Relaxed structures: Ga2AsSb

In Ga2AsSb, every Ga atom was replaced by Al or In. Each began in the structure of Ga2AsSb, and the atoms and the lattice relaxed within its symmetry.

In2AsSb (P-4m2), relaxed in PBE (VASP):
{"group": "P-4m2", "cell": {"a": 4.543, "c": 12.79}, "sites": [["As", "2g", 0, 0.5, 0.6163], ["In", "1a", 0, 0, 0], ["In", "1d", 0, 0, 0.5], ["In", "2f", 0.5, 0.5, 0.2672], ["Sb", "2g", 0, 0.5, 0.1334]]}

Al2AsSb (P-4m2), held on the lattice of Ga2AsSb, relaxed in PBE (VASP):
{"group": "P-4m2", "cell": {"a": 4.241, "c": 11.935}, "sites": [["Al", "1a", 0, 0, 0], ["Al", "1d", 0, 0, 0.5], ["Al", "2f", 0.5, 0.5, 0.2697], ["As", "2g", 0, 0.5, 0.6148], ["Sb", "2g", 0, 0.5, 0.1348]]}
